Relaxed structures: LiNbIrIn

In LiNbIrIn, every In atom was replaced by Ga or Tl. Each began in the structure of LiNbIrIn, and the atoms and the lattice relaxed within its symmetry.

LiNbIrIn (F-43m), relaxed in BEEF-vdW (VASP):
{"group": "F-43m", "cell": {"a": 6.379}, "sites": [["In", "4d", 0.25, 0.25, 0.75], ["Ir", "4b", 0, 0, 0.5], ["Li", "4a", 0, 0, 0], ["Nb", "4c", 0.25, 0.25, 0.25]]}

LiNbIrGa (F-43m), relaxed in BEEF-vdW (VASP):
{"group": "F-43m", "cell": {"a": 6.168}, "sites": [["Ga", "4d", 0.25, 0.25, 0.75], ["Ir", "4b", 0, 0, 0.5], ["Li", "4a", 0, 0, 0], ["Nb", "4c", 0.25, 0.25, 0.25]]}

LiNbIrTl (F-43m), relaxed in BEEF-vdW (VASP):
{"group": "F-43m", "cell": {"a": 6.441}, "sites": [["Ir", "4b", 0, 0, 0.5], ["Li", "4a", 0, 0, 0], ["Nb", "4c", 0.25, 0.25, 0.25], ["Tl", "4d", 0.25, 0.25, 0.75]]}
